Relaxed structures: LaN3O6

Biaxial strain was applied to LaN3O6 in the (0001) plane. Positive strain is tensile. The atoms and the rest of the lattice relaxed, so that the only stress is the imposed one.

LaN3O6 (R3m), -1.2% biaxial strain in the (0001) plane, relaxed in PBEsol:
{"group": "R3m", "cell": {"a": 10.193, "c": 4.324}, "sites": [["La", "3a", 0, 0, 0.275], ["N", "9b", 0.024, 0.512, 0.3908], ["O", "9b", 0.0838, 0.1675, 0.7678], ["O", "9b", 0.1918, 0.3836, 0.9701]]}

LaN3O6 (R3m), -2.4% biaxial strain in the (0001) plane, relaxed in PBEsol:
{"group": "R3m", "cell": {"a": 10.069, "c": 4.366}, "sites": [["La", "3a", 0, 0, 0.2691], ["N", "9b", 0.0219, 0.511, 0.3939], ["O", "9b", 0.0838, 0.1677, 0.7591], ["O", "9b", 0.1908, 0.3815, 0.9776]]}

LaN3O6 (R3m), -3.6% biaxial strain in the (0001) plane, relaxed in PBEsol:
{"group": "R3m", "cell": {"a": 9.945, "c": 4.405}, "sites": [["La", "3a", 0, 0, 0.2615], ["N", "9b", 0.0191, 0.5096, 0.3979], ["O", "9b", 0.0842, 0.1685, 0.7487], ["O", "9b", 0.1894, 0.3788, 0.9866]]}

LaN3O6 (R3m), -3.6% biaxial strain in the (0001) plane, other dimensions held, relaxed in PBEsol:
{"group": "R3m", "cell": {"a": 9.945, "c": 4.279}, "sites": [["La", "3a", 0, 0, 0.2566], ["N", "9b", 0.0177, 0.5088, 0.3965], ["O", "9b", 0.0848, 0.1696, 0.7447], ["O", "9b", 0.1891, 0.3783, 0.9937]]}
